Relaxed structures: Ni2Si

In Ni2Si, every Ni atom was replaced by Co, Ge or Pd. Each began in the structure of Ni2Si, and the atoms and the lattice relaxed within its symmetry.

Co2Si (Fm-3m), spin-polarized, relaxed in PBE:
{"group": "Fm-3m", "cell": {"a": 5.272}, "sites": [["Co", "8c", 0.25, 0.25, 0.25], ["Si", "4a", 0, 0, 0]]}

Ge2Si (Fm-3m), held on the lattice of Ni2Si, relaxed in PBE:
{"group": "Fm-3m", "cell": {"a": 5.319}, "sites": [["Ge", "8c", 0.25, 0.25, 0.25], ["Si", "4a", 0, 0, 0]]}
